Trigonal HfSn3Se8 from first principles

HfSn3Se8 was built from HfSn3S8 (R-3m; itself made from SnS2 by substitution) by replacing S by Se.

Method
Structure relaxed by r2SCAN in the program VASP. Relaxed separately: PBEsol (VASP) and the machine-learned potential MACE-MPA-0.

Computing times, on virtual CPUs of a shared server
Method | k-points | One run
r2SCAN (VASP) | 6×6×6 | 4.2 min on 4 CPUs
PBEsol (VASP) | 6×6×6 | 3.2 min on 2 CPUs
MACE-MPA-0 | n/a | under 1 s on 1 CPU
One run is the wall time to compute the 12-atom cell from scratch, at fixed geometry with those k-points, plus any analysis of its bands, orbitals and charges, which differs between methods.

The density of states is a broadened average over interpolated bands, and can be 20% or more from the value at the Fermi level itself.

Structure
data_HfSn3Se8
_symmetry_space_group_name_H-M 'R-3m'
_symmetry_Int_Tables_number 166
_cell_length_a 7.74
_cell_length_b 7.74
_cell_length_c 18.762
_cell_angle_alpha 90
_cell_angle_beta 90
_cell_angle_gamma 120
loop_
_atom_site_label
_atom_site_fract_x
_atom_site_fract_y
_atom_site_fract_z
Se1 0.1647 0.3294 0.0822
Se2 0 0 0.2488
Sn1 0 0.5 0.5
Hf1 0 0 0

Properties
Property | Method and value
Band gap (eV) | r2SCAN gives 0.29, PBEsol gives 0.00
Formation energy (eV/atom) | r2SCAN gives −0.661, PBEsol gives −0.542, MACE-MPA-0 gives −0.584
Volume per atom (Å³) | r2SCAN gives 27.04, PBEsol gives 26.08, MACE-MPA-0 gives 28.11
Bulk modulus (GPa) | MACE-MPA-0 gives 28
Density of states within 0.4 eV of E_F (states/eV per atom) | PBEsol gives 0.24

Stability
At 0 K, MACE-MPA-0 finds no imaginary vibration at the zone centre.